Relaxed structures: NaYS2

In NaYS2, every Na atom was replaced by Li, K or Rb. Each began in the structure of NaYS2, and the atoms and the lattice relaxed within its symmetry.

NaYS2 (R-3m), relaxed in WC (SIESTA):
{"group": "R-3m", "cell": {"a": 3.942, "c": 19.873}, "sites": [["Na", "3a", 0, 0, 0], ["S", "6c", 0, 0, 0.2424], ["Y", "3b", 0, 0, 0.5]]}

LiYS2 (R-3m), relaxed in WC (SIESTA):
{"group": "R-3m", "cell": {"a": 3.873, "c": 18.27}, "sites": [["Li", "3a", 0, 0, 0], ["S", "6c", 0, 0, 0.2507], ["Y", "3b", 0, 0, 0.5]]}

KYS2 (R-3m), relaxed in WC (SIESTA):
{"group": "R-3m", "cell": {"a": 4.001, "c": 21.807}, "sites": [["K", "3a", 0, 0, 0], ["S", "6c", 0, 0, 0.2345], ["Y", "3b", 0, 0, 0.5]]}

RbYS2 (R-3m), relaxed in WC (SIESTA):
{"group": "R-3m", "cell": {"a": 4.028, "c": 22.723}, "sites": [["Rb", "3a", 0, 0, 0], ["S", "6c", 0, 0, 0.2312], ["Y", "3b", 0, 0, 0.5]]}
